Tetragonal La2NAs from first principles

This crystal was built from La2NBi (P4/nmm) by replacing Bi by As.

Method
VASP relaxed the cell in r2SCAN, with PBE PAW potentials (N, As, La), a 520 eV cutoff, Gaussian smearing of 0.1 eV. That geometry also served for the hybrid HSE06 (VASP). A copy was also relaxed with PBEsol (VASP) and the machine-learned potential SevenNet-0.

Computing times, on virtual CPUs of a shared AMD EPYC server
Method | k-points | One run
r2SCAN (VASP) | 8×8×4 | 4.7 min on 6 CPUs
PBEsol (VASP) | 8×8×4 | 4.1 min on 2 CPUs
rSCAN (VASP) | 8×8×4 | 11 min on 2 CPUs
HSE06 (VASP) | 8×8×4 | 28 min on 16 CPUs
SevenNet-0 | n/a | under 1 s on 1 CPU
One run is the wall time to compute the 8-atom cell from scratch, at fixed geometry with those k-points, plus any analysis of its bands, orbitals and charges, which differs between methods. HSE06 (VASP) takes its exact exchange from every second k-point along each axis.

A machine-learned potential finds that this structure, once disturbed, distorts and gains at least 7 meV per atom. The density of states is a broadened average over interpolated bands, and can be 20% or more from the value at the Fermi level itself.

Properties
Band gap (eV): r2SCAN gives 0.06, HSE06 gives 0.34, PBEsol gives 0.00
Formation energy (eV/atom): r2SCAN gives −1.654, PBEsol gives −1.414, SevenNet-0 gives −1.431
Volume per atom (Å³): r2SCAN gives 24.96, PBEsol gives 24.05, SevenNet-0 gives 24.85
Density of states at E_F (states/eV per atom): PBEsol gives 0.16

The r2SCAN gap is so narrow that the bands may be crossed or inverted. r2SCAN in the program GPAW has no result, as it didn't converge within the allowed steps.

Stability
At 0 K, SevenNet-0 finds it unstable, with imaginary vibration at the zone centre (down to 41i cm⁻¹).

Structure
The crystal is tetragonal (P4/nmm). Its primitive cell in JSON:
{"lattice_angstrom": [[4.67, 0.0, 0.0], [0.0, 4.67, 0.0], [0.0, 0.0, 9.1551]], "species": ["N", "N", "La", "La", "La", "La", "As", "As"], "fractional": [[0.0, 0.5, 0.905], [0.5, 0.0, 0.095], [0.0, 0.0, 0.0], [0.5, 0.5, 0.0], [0.0, 0.5, 0.6582], [0.5, 0.0, 0.3418], [0.0, 0.5, 0.3027], [0.5, 0.0, 0.6973]]}